Crystal record: Ge6SnTe8 (R-3)

The starting structure is a calculated one from the Alexandria database (agm003700153).

The geometry is from r2SCAN+rVV10 (VASP, 500 eV cutoff) under symmetry constraints. Single-point runs followed with the hybrid HSE06 (VASP) and the hybrid HSEsol (VASP). Values from rev-vdW-DF2 (Quantum ESPRESSO) follow a separate relaxation.

Computing times, on virtual CPUs of a shared AMD EPYC server
Method | k-points | One run
r2SCAN+rVV10 (VASP) | 3×3×3 | not given
rev-vdW-DF2 (Quantum ESPRESSO) | 3×3×3 | 5.3 min on 8 CPUs
r2SCAN+rVV10 (VASP, second run) | 3×3×3 | not given
HSE06 (VASP) | 2×2×2 | not given
HSEsol (VASP) | 2×2×2 | not given
One run is the wall time to compute the 15-atom cell from scratch, at fixed geometry with those k-points, plus any analysis of its bands, orbitals and charges, which differs between methods.

Spin-orbit coupling is left out of the properties listed below, though the crystal holds Te. HSEsol is HSE06's screened hybrid on PBEsol in place of PBE.

{"space_group": "R-3 (No. 148, hexagonal axes)", "abc_angstrom": [9.749, 9.749, 16.889], "angles": [90, 90, 120], "sites": [["Ge", "18f", 0.0868, 0.4327, 0.0262], ["Sn", "3a", 0, 0, 0], ["Te", "6c", 0, 0, 0.2764], ["Te", "18f", 0.229, 0.2729, 0.097]]}

Sn has 6 Te at 2.97 Å.

Property | Method and value
Band gap (eV) | r2SCAN+rVV10 gives 0.05, HSE06 gives 0.26, rev-vdW-DF2 gives 0.00, HSEsol gives 0.21
Formation energy (eV/atom) | r2SCAN+rVV10 gives −0.011, rev-vdW-DF2 gives −0.035
Volume per atom (Å³) | r2SCAN+rVV10 gives 30.89, rev-vdW-DF2 gives 30.18